Tetragonal La2MnIr4As3 from first principles

The starting structure is a calculated one from the Alexandria database (agm004536813).

Method
Structure relaxed by PBEsol in our DFT code. Also run on that structure: the hybrid HSE06 (our DFT code) and MGGAC (VASP). Relaxed separately: the machine-learned potential SevenNet-l3i5.

Computing times, on virtual CPUs of a shared AMD EPYC server
Method | k-points | One run
PBEsol (our DFT code) | 8×8×3 | 1.9 min on 2 CPUs
MGGAC (VASP) | 8×8×3 | not given
r2SCAN (our DFT code) | 8×8×3 | 1.7 min on 2 CPUs
HSE06 (our DFT code) | 8×8×3 | 3.8 min on 12 CPUs
SevenNet-l3i5 | n/a | under 1 s on 1 CPU
PBEsol+DMFT (w2dynamics) | 8×8×4 | not given
One run is the wall time to compute the 10-atom cell from scratch, at fixed geometry with those k-points, plus any analysis of its bands, orbitals and charges, which differs between methods. DMFT's k-points and times are for primitive cells, which can have fewer atoms, and one run covers its bands and all the iterations of its loop.

The formation energy's elemental references include antiferromagnetic fcc Mn. HSE06 tends to make a metal's bands too wide and its moments too large, so a GGA is often nearer to measurement. MGGAC is a meta-GGA whose exchange comes from a model hole and depends on the kinetic energy density alone. The density of states is a broadened average over interpolated bands, and can be 20% or more from the value at the Fermi level itself. Bulk La2MnIr4As3 was computed with parallel spins. At its relaxed geometry under PBEsol, the lower of two antiparallel starts ends about 240 meV per magnetic atom lower, so the moment, gap and stability given are not the ground state's.

Structure
The crystal is tetragonal (P-4m2). Its primitive cell in fractional coordinates:
a, b, c = 4.189, 4.189, 10.199 Å; α, β, γ = 90°, 90°, 90°
Mn 0 0 0
As 0.5 0.5 0
As 0 0.5 0.6382
As 0.5 0 0.3618
La 0 0.5 0.2442
La 0.5 0 0.7558
Ir 0.5 0.5 0.5
Ir 0 0 0.5
Ir 0 0.5 0.8761
Ir 0.5 0 0.1239

Stability
At 0 K, SevenNet-l3i5 finds no imaginary vibration in a supercell of 40 atoms.

Properties
Property | Method and value
Formation energy (eV/atom) | PBEsol gives −0.696, SevenNet-l3i5 gives −0.733
Spin moment per atom (μB) | PBEsol gives 0.21, HSE06 gives 0.43, MGGAC gives 0.39
Volume per atom (Å³) | PBEsol gives 17.90, SevenNet-l3i5 gives 18.92
Bulk modulus (GPa) | SevenNet-l3i5 gives 129
Density of states at E_F (states/eV per atom) | PBEsol gives 0.54, HSE06 gives 0.31, MGGAC gives 0.41

It has no band gap in PBEsol. It has none in HSE06 either. Dynamical mean-field theory (PBEsol+DMFT in w2dynamics; U = 6 eV and J = 0.76 eV on Mn d; a static U of 2 eV on As p; no 4f states) describes the paramagnet at 600 K. Such results depend on U and J, and some true Mott insulators stay metals. The paramagnet is a bad metal, in which d electrons of Mn scatter too strongly to form quasiparticles, so it has no mass enhancement. It has unscreened d moments of up to 3.1 μB.